Relaxed structures: Rb2AgCoCl6

In Rb2AgCoCl6, one Cl atom in 24 was replaced by O or S. All runs used one cell of 40 atoms, in which the atoms and the lattice relaxed.

O substituting for Cl in Rb2AgCoCl6 (Fm-3m), 1 in 24, spin-polarized, relaxed in r2SCAN (doubtful: the cells may be in different spin or electronic states, so their differences needn't come from the stated change):
{"group": "P4mm", "cell": {"a": 9.993, "c": 9.929}, "sites": [["Ag", "1a", 0, 0, 0.9997], ["Ag", "1b", 0.5, 0.5, 0.9954], ["Ag", "2c", 0, 0.5, 0.5005], ["Cl", "1a", 0, 0, 0.258], ["Cl", "1a", 0, 0, 0.7404], ["Cl", "1b", 0.5, 0.5, 0.2874], ["Cl", "2c", 0, 0.5, 0.2303], ["Cl", "2c", 0, 0.5, 0.7691], ["Cl", "4e", 0, 0.2378, 0.4987], ["Cl", "4e", 0, 0.2626, 0.0003], ["Cl", "4f", 0.2472, 0.5, 0.9951], ["Cl", "4f", 0.2577, 0.5, 0.5098], ["Co", "1a", 0, 0, 0.4987], ["Co", "1b", 0.5, 0.5, 0.52], ["Co", "2c", 0, 0.5, 0.999], ["O", "1b", 0.5, 0.5, 0.6834], ["Rb", "4d", 0.2457, 0.2457, 0.7507], ["Rb", "4d", 0.2491, 0.2491, 0.2502]]}

O substituting for Cl in Rb2AgCoCl6 (Fm-3m), 1 in 24, spin-polarized, relaxed in PBEsol (doubtful):
{"group": "P4mm", "cell": {"a": 9.761, "c": 9.691}, "sites": [["Ag", "1a", 0, 0, 0.0004], ["Ag", "1b", 0.5, 0.5, 0.932], ["Ag", "2c", 0, 0.5, 0.5002], ["Cl", "1a", 0, 0, 0.2661], ["Cl", "1a", 0, 0, 0.7326], ["Cl", "1b", 0.5, 0.5, 0.291], ["Cl", "2c", 0, 0.5, 0.2314], ["Cl", "2c", 0, 0.5, 0.7686], ["Cl", "4e", 0, 0.2303, 0.4987], ["Cl", "4e", 0, 0.269, 0], ["Cl", "4f", 0.2352, 0.5, 0.9997], ["Cl", "4f", 0.2564, 0.5, 0.5134], ["Co", "1a", 0, 0, 0.4987], ["Co", "1b", 0.5, 0.5, 0.5275], ["Co", "2c", 0, 0.5, 0.9983], ["O", "1b", 0.5, 0.5, 0.6987], ["Rb", "4d", 0.2448, 0.2448, 0.7497], ["Rb", "4d", 0.2524, 0.2524, 0.2525]]}

O substituting for Cl in Rb2AgCoCl6 (Fm-3m), 1 in 24, spin-polarized, relaxed in r2SCAN+rVV10 (doubtful: the cells may be in different spin or electronic states, so their differences needn't come from the stated change):
{"group": "P4mm", "cell": {"a": 9.923, "c": 9.816}, "sites": [["Ag", "1a", 0, 0, 0.9996], ["Ag", "1b", 0.5, 0.5, 0.9893], ["Ag", "2c", 0, 0.5, 0.5], ["Cl", "1a", 0, 0, 0.2578], ["Cl", "1a", 0, 0, 0.7402], ["Cl", "1b", 0.5, 0.5, 0.2864], ["Cl", "2c", 0, 0.5, 0.232], ["Cl", "2c", 0, 0.5, 0.7672], ["Cl", "4e", 0, 0.2383, 0.4985], ["Cl", "4e", 0, 0.2622, 0.0003], ["Cl", "4f", 0.2467, 0.5, 0.9947], ["Cl", "4f", 0.2579, 0.5, 0.5107], ["Co", "1a", 0, 0, 0.4985], ["Co", "1b", 0.5, 0.5, 0.5227], ["Co", "2c", 0, 0.5, 0.9989], ["O", "1b", 0.5, 0.5, 0.6884], ["Rb", "4d", 0.2459, 0.2459, 0.7506], ["Rb", "4d", 0.2497, 0.2497, 0.2504]]}

S substituting for Cl in Rb2AgCoCl6 (Fm-3m), 1 in 24, spin-polarized, relaxed in r2SCAN (doubtful: the cells may be in different spin or electronic states, so their differences needn't come from the stated change):
{"group": "P4mm", "cell": {"a": 10.019, "c": 9.937}, "sites": [["Ag", "1a", 0, 0, 0.0002], ["Ag", "1b", 0.5, 0.5, 0.9956], ["Ag", "2c", 0, 0.5, 0.4995], ["Cl", "1a", 0, 0, 0.2576], ["Cl", "1a", 0, 0, 0.7407], ["Cl", "1b", 0.5, 0.5, 0.2797], ["Cl", "2c", 0, 0.5, 0.2311], ["Cl", "2c", 0, 0.5, 0.7678], ["Cl", "4e", 0, 0.2371, 0.4983], ["Cl", "4e", 0, 0.2627, 0.0001], ["Cl", "4f", 0.2433, 0.5, 0.9969], ["Cl", "4f", 0.2566, 0.5, 0.504], ["Co", "1a", 0, 0, 0.4982], ["Co", "1b", 0.5, 0.5, 0.5159], ["Co", "2c", 0, 0.5, 0.9991], ["Rb", "4d", 0.2422, 0.2422, 0.7504], ["Rb", "4d", 0.2493, 0.2493, 0.2494], ["S", "1b", 0.5, 0.5, 0.7207]]}

S substituting for Cl in Rb2AgCoCl6 (Fm-3m), 1 in 24, spin-polarized, relaxed in PBEsol (doubtful):
{"group": "P4mm", "cell": {"a": 9.825, "c": 9.654}, "sites": [["Ag", "1a", 0, 0, 0.9997], ["Ag", "1b", 0.5, 0.5, 0.9956], ["Ag", "2c", 0, 0.5, 0.4987], ["Cl", "1a", 0, 0, 0.2648], ["Cl", "1a", 0, 0, 0.7327], ["Cl", "1b", 0.5, 0.5, 0.2675], ["Cl", "2c", 0, 0.5, 0.232], ["Cl", "2c", 0, 0.5, 0.7664], ["Cl", "4e", 0, 0.2292, 0.4981], ["Cl", "4e", 0, 0.2696, 0.9991], ["Cl", "4f", 0.2303, 0.5, 0.9984], ["Cl", "4f", 0.2584, 0.5, 0.5035], ["Co", "1a", 0, 0, 0.4982], ["Co", "1b", 0.5, 0.5, 0.5227], ["Co", "2c", 0, 0.5, 0.9981], ["Rb", "4d", 0.2442, 0.2442, 0.7485], ["Rb", "4d", 0.2508, 0.2508, 0.2507], ["S", "1b", 0.5, 0.5, 0.7349]]}

S substituting for Cl in Rb2AgCoCl6 (Fm-3m), 1 in 24, spin-polarized, relaxed in r2SCAN+rVV10 (doubtful: the cells may be in different spin or electronic states, so their differences needn't come from the stated change):
{"group": "P4mm", "cell": {"a": 9.942, "c": 9.84}, "sites": [["Ag", "1a", 0, 0, 0], ["Ag", "1b", 0.5, 0.5, 0.9956], ["Ag", "2c", 0, 0.5, 0.4994], ["Cl", "1a", 0, 0, 0.2578], ["Cl", "1a", 0, 0, 0.7405], ["Cl", "1b", 0.5, 0.5, 0.2766], ["Cl", "2c", 0, 0.5, 0.2329], ["Cl", "2c", 0, 0.5, 0.7659], ["Cl", "4e", 0, 0.2375, 0.4983], ["Cl", "4e", 0, 0.262, 0.0001], ["Cl", "4f", 0.2423, 0.5, 0.9971], ["Cl", "4f", 0.2572, 0.5, 0.5035], ["Co", "1a", 0, 0, 0.4983], ["Co", "1b", 0.5, 0.5, 0.5175], ["Co", "2c", 0, 0.5, 0.9991], ["Rb", "4d", 0.2429, 0.2429, 0.7503], ["Rb", "4d", 0.2497, 0.2497, 0.2493], ["S", "1b", 0.5, 0.5, 0.7246]]}
